Relaxed structures: Mg3B2O6

The amount of Hg in Mg3B2O6 was varied, by putting it in place of one B atom in cells of 44 and 22 atoms. In each cell the atoms and the lattice relaxed.

Mg3B2O6 (Pnnm), relaxed in PBEsol (Quantum ESPRESSO):
{"group": "Pnnm", "cell": {"a": 4.507, "b": 5.391, "c": 8.437}, "sites": [["B", "4g", 0.0467, 0.2431, 0.5], ["Mg", "2a", 0, 0, 0], ["Mg", "4f", 0, 0.5, 0.1869], ["O", "4g", 0.2493, 0.823, 0.5], ["O", "8h", 0.2024, 0.2958, 0.3607]]}

Hg substituting for B in Mg3B2O6 (Pnnm), 12.5% Hg, spin-polarized, relaxed in PBEsol (Quantum ESPRESSO):
44
Lattice="-4.5802 5.4009 -0.0062 -4.6823 -5.4859 -0.0938 4.7222 0.1097 8.5795" pbc="T T T"
B -7.133 -1.421 -0.073
Mg -4.634 -5.441 0.035
O -3.397 1.713 0.04
B -2.046 1.384 0.071
O -5.976 1.05 1.019
O -3.26 -1.121 1.065
O -3.157 4.297 1.202
O -1.349 1.148 1.263
Mg -4.609 -2.726 1.497
Mg -4.619 2.675 1.532
Mg -6.872 -0.062 2.563
Mg -2.444 -0.055 2.574
O -3.382 -3.726 2.782
O -5.571 -1.709 3.006
O -0.935 -1.598 2.999
O -3.803 1.591 3.002
O 1.142 -0.995 4.141
O -1.678 0.864 4.122
Mg -2.24 -2.697 4.163
B -4.857 -1.417 4.176
B -0.204 -1.339 4.159
O -3.528 -1.059 4.172
O -5.75 0.828 4.186
B -4.447 1.277 4.19
Mg -2.384 2.715 4.159
Hg 0.122 1.247 4.708
O -0.89 -1.547 5.361
O -3.784 1.59 5.385
O -0.852 3.796 5.47
Mg -2.429 -0.03 5.777
O 1.583 1.901 5.858
Mg 2.635 0.117 6.003
Mg 0.036 -2.643 6.883
Mg 0.217 2.903 7.048
O -1.25 1.187 7.249
O 1.513 -1.023 7.302
O -1.238 -4.294 7.426
O -3.161 -1.018 7.355
O 1.267 -3.603 8.445
Mg 0.126 0.093 8.435
B -1.974 1.446 8.43
O -1.066 -1.647 8.467
B 2.206 -1.286 8.491
O -1.017 3.801 8.534

Hg substituting for B in Mg3B2O6 (Pnnm), 25% Hg, spin-polarized, relaxed in PBEsol (Quantum ESPRESSO):
22
Lattice="4.6575 0.2289 0 0.2728 5.6655 0 0 0 8.5906" pbc="T T T"
Mg 0.042 0.055 0
B 2.6 1.508 0
O 1.252 1.869 0
O 3.74 4.06 0
B 2.394 4.37 0
O 3.318 1.228 1.168
O 1.641 4.613 1.161
Mg 0.274 2.976 1.567
Mg 2.527 5.736 2.585
O 1.497 1.988 2.869
O 3.842 3.99 3.087
O 3.27 0.3 4.295
Hg 4.691 1.721 4.295
Mg 2.334 3.193 4.295
O 1.139 4.744 4.295
B 4.381 4.674 4.295
O 3.842 3.99 5.504
O 1.497 1.988 5.722
Mg 2.527 5.736 6.005
Mg 0.274 2.976 7.023
O 3.318 1.228 7.422
O 1.641 4.613 7.429
